Relaxed structures: SnGe2SiO8

One point defect at a time was put into SnGe2SiO8: O vacancy (next to 1 Ge, 1 Si and 1 Sn); O vacancy (next to 2 Ge and 1 Sn); Ge vacancy (site 2 of 2). The perfect cell has 24 atoms. Its lattice was held, and the atoms relaxed.

SnGe2SiO8 (P2), relaxed in r2SCAN (VASP):
{"group": "P2", "cell": {"a": 4.393, "b": 5.35, "c": 4.82, "beta": 91.99}, "sites": [["Ge", "1a", 0, 0.8441, 0], ["Ge", "1d", 0.5, 0.6673, 0.5], ["O", "2e", 0.2014, 0.1068, 0.1966], ["O", "2e", 0.235, 0.8954, 0.6717], ["O", "2e", 0.2521, 0.38, 0.6432], ["O", "2e", 0.2673, 0.6242, 0.172], ["Si", "1b", 0, 0.1516, 0.5], ["Sn", "1c", 0.5, 0.3241, 0]]}

A neutral O vacancy (next to 1 Ge, 1 Si and 1 Sn) in SnGe2SiO8 (P2), 24-atom cell, relaxed in r2SCAN (VASP):
23
Lattice="-4.308 0 -4.7434 4.4765 0 -4.8954 -4.3922 -5.3502 0.076" pbc="T T T"
O -3.43 -4.737 -8.643
O -0.915 -0.591 -7.954
Si -4.278 -4.482 -7.116
Ge -2.14 -1.774 -7.109
O -3.164 -3.282 -6.453
O 1.164 -0.522 -6.43
O -5.195 -4.75 -5.656
O -1.098 -1.978 -5.597
Sn -1.771 -3.955 -4.979
Ge 0.095 -0.816 -4.842
Sn -6.521 -3.59 -4.687
Ge -4.328 -0.89 -4.652
O -3.147 -2.034 -3.961
O 1.227 -2 -3.979
O -3.382 -4.768 -3.874
O -0.97 -0.516 -3.21
O -1.084 -3.31 -3.06
O -5.449 -3.355 -2.971
Si -4.249 -4.506 -2.472
Ge -2.15 -1.807 -2.459
O -3.308 -3.32 -1.639
O 0.931 -0.47 -1.552
O -1.21 -1.963 -0.81

A neutral O vacancy (next to 1 Ge, 1 Si and 1 Sn) in SnGe2SiO8 (P2), 24-atom cell, relaxed in PBEsol (VASP):
23
Lattice="-4.3093 0 -4.75 4.4908 0 -4.9139 -4.4 -5.3606 0.082" pbc="T T T"
O -3.43 -4.75 -8.667
O -0.904 -0.583 -7.981
Si -4.277 -4.49 -7.132
Ge -2.132 -1.776 -7.126
O -3.165 -3.28 -6.464
O 1.182 -0.509 -6.447
O -5.201 -4.764 -5.669
O -1.091 -1.983 -5.61
Sn -1.762 -3.973 -4.996
Ge 0.105 -0.818 -4.855
Sn -6.528 -3.604 -4.692
Ge -4.318 -0.911 -4.653
O -3.14 -2.059 -3.969
O 1.23 -2.01 -3.989
O -3.383 -4.783 -3.873
O -0.975 -0.506 -3.217
O -1.081 -3.311 -3.068
O -5.457 -3.349 -2.973
Si -4.262 -4.517 -2.466
Ge -2.146 -1.81 -2.464
O -3.318 -3.316 -1.635
O 0.934 -0.465 -1.546
O -1.211 -1.968 -0.807

A neutral O vacancy (next to 2 Ge and 1 Sn) in SnGe2SiO8 (P2), 24-atom cell, relaxed in r2SCAN (VASP):
23
Lattice="-4.308 0 -4.7434 4.4765 0 -4.8954 -4.3922 -5.3502 0.076" pbc="T T T"
O -3.366 -4.734 -8.632
O -0.889 -0.536 -8.057
Ge -2.104 -1.776 -7.238
Si -4.277 -4.548 -7.136
O -3.21 -3.308 -6.497
O 1.167 -0.559 -6.449
O -3.268 -0.539 -6.334
O -0.799 -4.767 -5.753
O -5.14 -4.822 -5.657
O -1.115 -2.007 -5.667
Sn -2.124 -3.589 -4.795
Ge 0.19 -0.958 -4.773
Sn -6.458 -3.665 -4.72
Ge -4.319 -0.813 -4.738
O -3.161 -1.992 -3.936
O -3.414 -4.768 -3.795
O -0.969 -0.563 -3.205
O -1.049 -3.289 -3.082
O -5.435 -3.326 -3.023
Ge -2.153 -1.776 -2.376
Si -4.348 -4.554 -2.332
O -3.255 -3.308 -1.641
O -1.217 -1.988 -0.757

A neutral O vacancy (next to 2 Ge and 1 Sn) in SnGe2SiO8 (P2), 24-atom cell, relaxed in PBEsol (VASP):
23
Lattice="-4.3093 0 -4.75 4.4908 0 -4.9139 -4.4 -5.3606 0.082" pbc="T T T"
O -3.358 -4.745 -8.649
O -0.881 -0.527 -8.081
Ge -2.098 -1.777 -7.254
Si -4.273 -4.559 -7.15
O -3.214 -3.307 -6.506
O 1.181 -0.552 -6.465
O -3.263 -0.531 -6.34
O -0.798 -4.782 -5.77
O -5.14 -4.845 -5.668
O -1.11 -2.019 -5.683
Sn -2.122 -3.602 -4.803
Ge 0.199 -0.97 -4.784
Sn -6.457 -3.688 -4.73
Ge -4.321 -0.817 -4.744
O -3.164 -2.002 -3.94
O -3.412 -4.783 -3.795
O -0.969 -0.555 -3.216
O -1.04 -3.284 -3.091
O -5.439 -3.324 -3.028
Ge -2.153 -1.772 -2.379
Si -4.354 -4.563 -2.332
O -3.263 -3.306 -1.637
O -1.223 -1.996 -0.753

A neutral Ge vacancy (site 2 of 2) in SnGe2SiO8 (P2), 24-atom cell, spin-polarized, relaxed in r2SCAN (VASP):
23
Lattice="-4.308 0 -4.7434 4.4765 0 -4.8954 -4.3922 -5.3502 0.076" pbc="T T T"
O -3.382 -4.739 -8.675
O -0.901 -0.543 -8.033
Ge -2.07 -1.755 -7.191
Si -4.228 -4.577 -7.143
O 1.281 -0.479 -6.586
O -3.204 -3.304 -6.519
O -3.238 -0.543 -6.349
O -5.085 -4.794 -5.652
O -0.758 -4.739 -5.707
O -1.065 -2.044 -5.68
Sn -2.176 -3.676 -4.794
Sn -6.44 -3.676 -4.693
Ge -4.308 -0.82 -4.743
O -3.11 -1.997 -4.002
O 1.234 -2.044 -3.959
O -3.531 -4.794 -3.835
O -1.07 -3.322 -3.088
O -1.112 -0.479 -3.053
O -5.412 -3.304 -2.967
Ge -2.154 -1.838 -2.372
Si -4.388 -4.577 -2.343
O -3.238 -3.322 -1.656
O -1.198 -1.997 -0.742

A neutral Ge vacancy (site 2 of 2) in SnGe2SiO8 (P2), 24-atom cell, spin-polarized, relaxed in PBEsol (VASP):
23
Lattice="-4.3093 0 -4.75 4.4908 0 -4.9139 -4.4 -5.3606 0.082" pbc="T T T"
O -3.377 -4.763 -8.682
O -0.887 -0.527 -8.055
Ge -2.064 -1.73 -7.207
Si -4.258 -4.607 -7.142
O 1.262 -0.484 -6.583
O -3.239 -3.344 -6.521
O -3.241 -0.527 -6.359
O -5.135 -4.806 -5.665
O -0.75 -4.763 -5.732
O -1.099 -2.058 -5.721
Sn -2.157 -3.649 -4.823
Sn -6.462 -3.649 -4.677
Ge -4.309 -0.827 -4.75
O -3.134 -2.006 -3.987
O 1.28 -2.058 -3.943
O -3.484 -4.806 -3.835
O -1.073 -3.317 -3.09
O -1.081 -0.484 -3.081
O -5.38 -3.344 -2.979
Si -4.361 -4.607 -2.358
Ge -2.155 -1.807 -2.375
O -3.237 -3.317 -1.66
O -1.175 -2.006 -0.763
